Relaxed structures: SnGe3Se3Te

In SnGe3Se3Te, a fraction x of the Sn atoms was replaced by Pb. Every composition used one cell of 16 atoms with 2 of these sites, and the atoms and the lattice relaxed.

SnGe3Se3Te (Cm), relaxed in PBEsol (VASP):
{"group": "Cm", "cell": {"a": 7.012, "b": 4.045, "c": 13.766, "beta": 99.82}, "sites": [["Ge", "2a", 0.0061, 0.5, 0.5213], ["Ge", "2a", 0.2497, 0, 0.7542], ["Ge", "2a", 0.494, 0.5, 0.9869], ["Se", "2a", 0.1194, 0.5, 0.8543], ["Se", "2a", 0.1306, 0, 0.3884], ["Se", "2a", 0.3753, 0.5, 0.6209], ["Sn", "2a", 0.2563, 0.5, 0.2704], ["Te", "2a", 0.3685, 0, 0.1037]]}

SnGe3Se3Te (Cm), relaxed in r2SCAN (VASP):
{"group": "Cm", "cell": {"a": 7.026, "b": 4.059, "c": 14.697, "beta": 99.09}, "sites": [["Ge", "2a", 0.0088, 0.5, 0.5264], ["Ge", "2a", 0.2541, 0, 0.7604], ["Ge", "2a", 0.4978, 0.5, 0.9951], ["Se", "2a", 0.1167, 0.5, 0.8486], ["Se", "2a", 0.1266, 0, 0.3802], ["Se", "2a", 0.3715, 0.5, 0.6142], ["Sn", "2a", 0.2584, 0.5, 0.2758], ["Te", "2a", 0.3662, 0, 0.0994]]}

SnPbGe6Se6Te2 (Pm), relaxed in r2SCAN (VASP):
{"group": "Pm", "cell": {"a": 7.047, "b": 4.07, "c": 14.764, "beta": 99.06}, "sites": [["Ge", "1a", 0.0017, 0, 0.0084], ["Ge", "1a", 0.4912, 0, 0.4722], ["Ge", "1a", 0.7463, 0, 0.2402], ["Ge", "1b", 0.2465, 0.5, 0.2403], ["Ge", "1b", 0.5046, 0.5, 0.009], ["Ge", "1b", 0.9899, 0.5, 0.4716], ["Pb", "1a", 0.2428, 0, 0.7259], ["Se", "1a", 0.1269, 0, 0.3845], ["Se", "1a", 0.3835, 0, 0.1527], ["Se", "1a", 0.8656, 0, 0.6151], ["Se", "1b", 0.3781, 0.5, 0.6147], ["Se", "1b", 0.6293, 0.5, 0.3842], ["Se", "1b", 0.8843, 0.5, 0.1524], ["Sn", "1b", 0.7383, 0.5, 0.7185], ["Te", "1a", 0.6341, 0, 0.9043], ["Te", "1b", 0.1365, 0.5, 0.906]]}

PbGe3Se3Te (Cm), relaxed in PBEsol (VASP):
{"group": "Cm", "cell": {"a": 7.045, "b": 4.064, "c": 13.872, "beta": 99.79}, "sites": [["Ge", "2a", 0.0074, 0.5, 0.5239], ["Ge", "2a", 0.2494, 0, 0.7533], ["Ge", "2a", 0.4926, 0.5, 0.9815], ["Pb", "2a", 0.2568, 0.5, 0.271], ["Se", "2a", 0.1186, 0.5, 0.853], ["Se", "2a", 0.1331, 0, 0.3966], ["Se", "2a", 0.3758, 0.5, 0.6236], ["Te", "2a", 0.3662, 0, 0.097]]}

PbGe3Se3Te (Cm), relaxed in r2SCAN (VASP):
{"group": "Cm", "cell": {"a": 7.078, "b": 4.085, "c": 14.707, "beta": 99.23}, "sites": [["Ge", "2a", 0.0042, 0, 0.0115], ["Ge", "2a", 0.2475, 0.5, 0.2411], ["Ge", "2a", 0.491, 0, 0.4713], ["Pb", "2a", 0.2407, 0, 0.7221], ["Se", "2a", 0.1275, 0, 0.3831], ["Se", "2a", 0.3698, 0.5, 0.6107], ["Se", "2a", 0.3839, 0, 0.1528], ["Te", "2a", 0.1355, 0.5, 0.9074]]}
